RbAgS (P-6m2)

The starting structure is a calculated one from the Alexandria database (agm001265918).

How was it computed?
VASP relaxed the cell in r2SCAN, with PBE PAW potentials (S, Rb_sv, Ag), a 520 eV cutoff, Gaussian smearing of 0.1 eV. That geometry also served for the hybrid HSE06 (VASP). A copy was also relaxed with PBEsol (Quantum ESPRESSO).

Computing times, on virtual CPUs of a shared Intel Xeon server
Method | k-points | One run
r2SCAN (VASP) | 10×10×8 | not given
r2SCAN (GPAW) | 10×10×8 | 3.4 min on 2 CPUs
PBEsol (Quantum ESPRESSO) | 10×10×8 | not given
MS2 (VASP) | 10×10×8 | not given
SCAN+rVV10 (VASP) | 10×10×8 | not given
HSE06 (VASP) | 10×10×8 | not given
r2SCANh (VASP) | 4×4×3 | not given
RPA@r2SCAN (VASP) | n/a | not given
One run is the wall time to compute the 3-atom cell from scratch, at fixed geometry with those k-points, plus any analysis of its bands, orbitals and charges, which differs between methods. HSE06 (VASP) takes its exact exchange from every second k-point along each axis. Semilocal runs correct the energies, forces and stresses of r2SCANh (VASP) for a coarse k-mesh, and a single run's time leaves them out. The RPA's time for a cell covers about twenty starts of its program, on the primitive cell and several k-meshes, which count as one run.

The formation energy's elemental references include the S8 molecule.

Where are the atoms?
data_RbAgS
_symmetry_space_group_name_H-M 'P-6m2'
_symmetry_Int_Tables_number 187
_cell_length_a 4.373
_cell_length_b 4.373
_cell_length_c 4.911
_cell_angle_alpha 90
_cell_angle_beta 90
_cell_angle_gamma 120
loop_
_atom_site_label
_atom_site_fract_x
_atom_site_fract_y
_atom_site_fract_z
S1 0.6667 0.3333 0.5
Rb1 0 0 0
Ag1 0.3333 0.6667 0.5

What does the calculation predict?
Property | Method and value
Band gap (eV) | r2SCAN gives 0.64, HSE06 gives 1.27, PBEsol gives 0.21
Formation energy (eV/atom) | r2SCAN gives −0.781, PBEsol gives −0.654
Volume per atom (Å³) | r2SCAN gives 27.11, PBEsol gives 26.19
Bulk modulus (GPa) | PBEsol gives 37
Harmonic-mean electron mass (m_e) | r2SCAN gives 0.133
Harmonic-mean hole mass (m_e) | r2SCAN gives 0.39

In r2SCAN the gap is indirect; the valence edge is mainly S p and Ag d; the conduction edge is mainly Ag s and S s.

What is known of its stability?
At 0 K, r2SCAN finds no imaginary vibration at the zone centre. The RPA's numerical error is about 5 meV per atom in a crystal with a clear gap and 15 in one without, or at times three times that, so it doesn't resolve smaller differences. In RPA@r2SCAN (VASP), at the r2SCAN geometry, this crystal's formation energy from the elements is −0.811 eV/atom.